W2RuAl5 (P4/mmm)

This crystal was built from W2NiAl5 (P4/mmm; itself made from W2CuAl5 by substitution) by replacing Ni by Ru.

Structure relaxed by PBEsol in the program VASP. Relaxed separately: the machine-learned potential MACE-MPA-0.

Computing times, on virtual CPUs of a shared server
Method | k-points | One run
PBEsol (VASP) | 10×10×5 | 1.8 min on 1 CPU
r2SCAN (VASP) | 10×10×5 | 10 min on 1 CPU
MACE-MPA-0 | n/a | under 1 s on 1 CPU
One run is the wall time to compute the 8-atom cell from scratch, at fixed geometry with those k-points, plus any analysis of its bands, orbitals and charges, which differs between methods.

The density of states is a broadened average over interpolated bands, and can be 20% or more from the value at the Fermi level itself.

data_W2RuAl5
_symmetry_space_group_name_H-M 'P4/mmm'
_symmetry_Int_Tables_number 123
_cell_length_a 3.795
_cell_length_b 3.795
_cell_length_c 8.173
_cell_angle_alpha 90
_cell_angle_beta 90
_cell_angle_gamma 90
loop_
_atom_site_label
_atom_site_fract_x
_atom_site_fract_y
_atom_site_fract_z
Al1 0 0.5 0.2567
Al2 0.5 0.5 0
Ru1 0 0 0.5
W1 0 0 0
W2 0.5 0.5 0.5

Property | Method and value
Volume per atom (Å³) | PBEsol gives 14.72, MACE-MPA-0 gives 14.79
Density of states at E_F (states/eV per atom) | PBEsol gives 0.56

It has no band gap in PBEsol, and the states at the Fermi level are mainly W d and Ru d.

At 0 K, MACE-MPA-0 finds it unstable, with imaginary vibration at the zone centre (down to 83i cm⁻¹).